Relaxed structures: InP

Biaxial strain was applied to InP in the (001) plane. Positive strain is tensile. The atoms and the rest of the lattice relaxed, so that the only stress is the imposed one.

InP (F-43m), -1.5% biaxial strain in the (001) plane, relaxed in PBE (Quantum ESPRESSO):
{"group": "I-4m2", "cell": {"a": 4.147, "c": 6.048}, "sites": [["In", "2a", 0, 0, 0], ["P", "2d", 0, 0.5, 0.75]]}

InP (F-43m), -3% biaxial strain in the (001) plane, relaxed in PBE (Quantum ESPRESSO):
{"group": "I-4m2", "cell": {"a": 4.084, "c": 6.139}, "sites": [["In", "2a", 0, 0, 0], ["P", "2d", 0, 0.5, 0.75]]}

InP (F-43m), -4.5% biaxial strain in the (001) plane, relaxed in PBE (Quantum ESPRESSO):
{"group": "I-4m2", "cell": {"a": 4.021, "c": 6.23}, "sites": [["In", "2a", 0, 0, 0], ["P", "2d", 0, 0.5, 0.75]]}

InP (F-43m), -4.5% biaxial strain in the (001) plane, other dimensions held, relaxed in PBE (Quantum ESPRESSO):
{"group": "I-4m2", "cell": {"a": 4.021, "c": 5.954}, "sites": [["In", "2a", 0, 0, 0], ["P", "2d", 0, 0.5, 0.75]]}
